Computed properties of YCuZn (C2/m)

The starting structure is a calculated one from the Alexandria database (agm003610728).

Structure relaxed by r2SCAN in our DFT code. Relaxed separately: PBEsol (our DFT code).

Computing times, on virtual CPUs of a shared AMD EPYC server
Method | k-points | One run
r2SCAN (our DFT code) | 11×11×8 | 2.8 min on 1 CPU
PBEsol (our DFT code) | 11×11×8 | 2.1 min on 1 CPU
TPSS (VASP) | 11×11×8 | not given
HSE06 (our DFT code) | 9×9×7 | 67 s on 8 CPUs
HSEsol+SOC (our DFT code) | 9×9×7 | 3.9 min on 16 CPUs
One run is the wall time to compute the 6-atom cell from scratch, at fixed geometry with those k-points, plus any analysis of its bands, orbitals and charges, which differs between methods.

The plasma energy is the unscreened one, from the bands' slopes on the Fermi surface, which was sampled on a fine grid of its own, and not on the k-mesh. It is not the plasmon's energy, which is shifted by transitions between bands. Among metals that have been measured, Drude fits to optical data mostly come within 10% of such values for simple and noble metals. They are up to about 40% lower for transition metals and their compounds, and lower still for strongly correlated ones. The mean over directions is a root mean square. The resistivity is only the part that phonons cause in a perfect, ordered crystal, by the Boltzmann equation with harmonic phonons and no thermal expansion. In tests, half of 74 compounds measured 1.1 to 2 times r2SCAN's value, or 1.2 to 2.1 times PBEsol's, in part from their defects. A quarter measured more, carbides often several times as much, and a few about a third less than was computed. The mean over directions is the inverse of the mean conductivity, and is near a polycrystal's value.

The crystal is monoclinic, C2/m (No. 12), with a = 9.706 Å, b = 4.353 Å, c = 6.936 Å, β = 130.6°. Its sites are Cu 4i (0.341, 0, 0.291); Zn 4i (0.671, 0, 0.109); Y 4i (0.049, 0, 0.298).

At 0 K, r2SCAN finds no imaginary vibration in a supercell of 192 atoms.

Method | Formation energy (eV/atom) | Volume per atom (Å³) | Resistivity from phonons at 300 K (mean over directions), in μΩ cm | Drude plasma energy (mean over directions), in eV
r2SCAN | −0.354 | 18.54 | 35.0 | 4.11
PBEsol | −0.333 | 18.00 | 33.5 | 4.13

It has no band gap in r2SCAN. It has none in HSE06 or HSEsol+SOC either.